Relaxed structures: TaAsTe

Films of TaAsTe with (100) faces were cut to different thicknesses. Each has the bulk's composition, and bare surfaces. Indices refer to the conventional cell of the ordered crystal (Immm). The in-plane lattice was held at the bulk's, and all atoms relaxed.

The (100) surface of TaAsTe (Immm), 3.6 Å film, relaxed in r2SCAN:
12
Lattice="12.9024 0 0 0 5.3893 0 0 0 14.7849" pbc="T T F"
Te 2.655 0 5.834
Te 10.247 0 5.834
Ta 2.004 2.695 6.973
Ta 10.898 2.695 6.973
As 6.451 1.338 7.057
As 6.451 4.051 7.057
As 0 1.356 7.728
As 0 4.033 7.728
Ta 4.447 0 7.812
Ta 8.455 0 7.812
Te 3.796 2.695 8.95
Te 9.107 2.695 8.95

The (100) surface of TaAsTe (Immm), 3.6 Å film, relaxed in PBEsol:
12
Lattice="12.8942 0 0 0 5.3376 0 0 0 14.7849" pbc="T T F"
Te 2.64 0 5.859
Te 10.255 0 5.859
Ta 2.03 2.669 6.946
Ta 10.864 2.669 6.946
As 6.447 1.341 7.134
As 6.447 3.997 7.134
As 0 1.328 7.651
As 0 4.01 7.651
Ta 4.417 0 7.839
Ta 8.477 0 7.839
Te 3.808 2.669 8.926
Te 9.087 2.669 8.926

The (100) surface of TaAsTe (Immm), 5.4 Å film, relaxed in r2SCAN:
18
Lattice="12.9024 0 0 0 5.3893 0 0 0 16.5698" pbc="T T F"
Te 2.459 0 6.105
Te 10.443 0 6.105
As 6.451 1.173 6.662
Ta 1.401 2.695 6.742
Ta 11.501 2.695 6.742
As 6.451 4.217 6.662
Ta 4.709 0 8.285
Ta 8.193 0 8.285
As 0 1.23 8.285
Te 3.757 2.695 8.285
Te 9.146 2.695 8.285
As 0 4.159 8.285
Ta 1.401 2.695 9.828
Ta 11.501 2.695 9.828
As 6.451 1.173 9.907
As 6.451 4.217 9.907
Te 2.459 0 10.465
Te 10.443 0 10.465

The (100) surface of TaAsTe (Immm), 5.4 Å film, relaxed in PBEsol:
18
Lattice="12.8942 0 0 0 5.3376 0 0 0 16.5698" pbc="T T F"
Te 2.473 0 6.187
Te 10.421 0 6.187
As 6.447 1.213 6.695
As 6.447 4.125 6.695
Ta 1.408 2.669 6.759
Ta 11.486 2.669 6.759
Ta 4.712 0 8.285
Ta 8.182 0 8.285
As 0 1.21 8.285
Te 3.75 2.669 8.285
Te 9.144 2.669 8.285
As 0 4.128 8.285
Ta 1.408 2.669 9.811
Ta 11.486 2.669 9.811
As 6.447 1.213 9.875
As 6.447 4.125 9.875
Te 2.473 0 10.383
Te 10.421 0 10.383

The (100) surface of TaAsTe (Immm), 7.1 Å film, relaxed in r2SCAN:
24
Lattice="12.9024 0 0 0 5.3893 0 0 0 18.3547" pbc="T T F"
Te 2.303 0 6.089
Te 10.6 0 6.089
As 6.451 1.179 6.415
As 6.451 4.21 6.415
Ta 1.384 2.695 6.823
Ta 11.518 2.695 6.823
Ta 4.897 0 8.218
Ta 8.006 0 8.218
Te 3.756 2.695 8.267
Te 9.147 2.695 8.267
As 0 1.297 8.482
As 0 4.093 8.482
As 6.451 1.398 9.872
As 6.451 3.991 9.872
Te 2.696 0 10.088
Te 10.207 0 10.088
Ta 1.555 2.695 10.137
Ta 11.348 2.695 10.137
Ta 5.067 0 11.531
Ta 7.835 0 11.531
As 0 1.516 11.939
As 0 3.873 11.939
Te 4.148 2.695 12.266
Te 8.754 2.695 12.266

The (100) surface of TaAsTe (Immm), 7.1 Å film, relaxed in PBEsol:
24
Lattice="12.8942 0 0 0 5.3376 0 0 0 18.3547" pbc="T T F"
Te 2.331 0 6.269
Te 10.563 0 6.269
As 6.447 1.197 6.422
As 6.447 4.141 6.422
Ta 1.358 2.669 6.891
Ta 11.536 2.669 6.891
Ta 4.856 0 8.206
Ta 8.038 0 8.206
Te 3.761 2.669 8.268
Te 9.134 2.669 8.268
As 0 1.273 8.568
As 0 4.064 8.568
As 6.447 1.396 9.786
As 6.447 3.942 9.786
Te 2.686 0 10.087
Te 10.208 0 10.087
Ta 1.591 2.669 10.149
Ta 11.304 2.669 10.149
Ta 5.089 0 11.464
Ta 7.805 0 11.464
As 0 1.472 11.933
As 0 3.865 11.933
Te 4.116 2.669 12.086
Te 8.778 2.669 12.086
